Relaxed structures: K3O4F

In K3O4F, every F atom was replaced by Cl or Br. Each began in the structure of K3O4F, and the atoms and the lattice relaxed within its symmetry.

K3O4F (I4/mmm), relaxed in AM05 (VASP):
{"group": "I4/mmm", "cell": {"a": 3.879, "c": 19.004}, "sites": [["F", "2b", 0, 0, 0.5], ["K", "2a", 0, 0, 0], ["K", "4e", 0, 0, 0.3431], ["O", "4e", 0, 0, 0.1378], ["O", "4e", 0, 0, 0.2083]]}

K3O4F (I4/mmm), relaxed in r2SCAN-L (VASP):
{"group": "I4/mmm", "cell": {"a": 3.819, "c": 18.862}, "sites": [["F", "2b", 0, 0, 0.5], ["K", "2a", 0, 0, 0], ["K", "4e", 0, 0, 0.3438], ["O", "4e", 0, 0, 0.1361], ["O", "4e", 0, 0, 0.2082]]}

K3O4Cl (I4/mmm), unstable to distortion according to a learned potential, relaxed in PBEsol (our DFT code):
{"group": "I4/mmm", "cell": {"a": 4.106, "c": 19.384}, "sites": [["Cl", "2b", 0, 0, 0.5], ["K", "2a", 0, 0, 0], ["K", "4e", 0, 0, 0.3359], ["O", "4e", 0, 0, 0.1373], ["O", "4e", 0, 0, 0.206]]}

K3O4Cl (I4/mmm), unstable to distortion according to a learned potential, relaxed in HSE06 (our DFT code):
{"group": "I4/mmm", "cell": {"a": 4.17, "c": 19.631}, "sites": [["Cl", "2b", 0, 0, 0.5], ["K", "2a", 0, 0, 0], ["K", "4e", 0, 0, 0.3357], ["O", "4e", 0, 0, 0.1393], ["O", "4e", 0, 0, 0.2062]]}

K3O4Cl (I4/mmm), unstable to distortion according to a learned potential, relaxed in HSEsol (our DFT code):
{"group": "I4/mmm", "cell": {"a": 4.094, "c": 19.262}, "sites": [["Cl", "2b", 0, 0, 0.5], ["K", "2a", 0, 0, 0], ["K", "4e", 0, 0, 0.3362], ["O", "4e", 0, 0, 0.1391], ["O", "4e", 0, 0, 0.2068]]}

K3O4Br (I4/mmm), unstable to distortion according to a learned potential, relaxed in PBEsol (our DFT code):
{"group": "I4/mmm", "cell": {"a": 4.243, "c": 19.598}, "sites": [["Br", "2b", 0, 0, 0.5], ["K", "2a", 0, 0, 0], ["K", "4e", 0, 0, 0.3332], ["O", "4e", 0, 0, 0.137], ["O", "4e", 0, 0, 0.2049]]}

K3O4Br (I4/mmm), unstable to distortion according to a learned potential, relaxed in AM05 (VASP):
{"group": "I4/mmm", "cell": {"a": 4.316, "c": 19.925}, "sites": [["Br", "2b", 0, 0, 0.5], ["K", "2a", 0, 0, 0], ["K", "4e", 0, 0, 0.3328], ["O", "4e", 0, 0, 0.1377], ["O", "4e", 0, 0, 0.2049]]}

K3O4Br (I4/mmm), unstable to distortion according to a learned potential, relaxed in r2SCAN-L (VASP):
{"group": "I4/mmm", "cell": {"a": 4.229, "c": 19.75}, "sites": [["Br", "2b", 0, 0, 0.5], ["K", "2a", 0, 0, 0], ["K", "4e", 0, 0, 0.3335], ["O", "4e", 0, 0, 0.1358], ["O", "4e", 0, 0, 0.2046]]}

K3O4Br (I4/mmm), unstable to distortion according to a learned potential, relaxed in HSE06 (our DFT code):
{"group": "I4/mmm", "cell": {"a": 4.31, "c": 19.866}, "sites": [["Br", "2b", 0, 0, 0.5], ["K", "2a", 0, 0, 0], ["K", "4e", 0, 0, 0.333], ["O", "4e", 0, 0, 0.1392], ["O", "4e", 0, 0, 0.2053]]}

K3O4Br (I4/mmm), unstable to distortion according to a learned potential, relaxed in HSEsol (our DFT code):
{"group": "I4/mmm", "cell": {"a": 4.232, "c": 19.499}, "sites": [["Br", "2b", 0, 0, 0.5], ["K", "2a", 0, 0, 0], ["K", "4e", 0, 0, 0.3333], ["O", "4e", 0, 0, 0.1388], ["O", "4e", 0, 0, 0.2056]]}
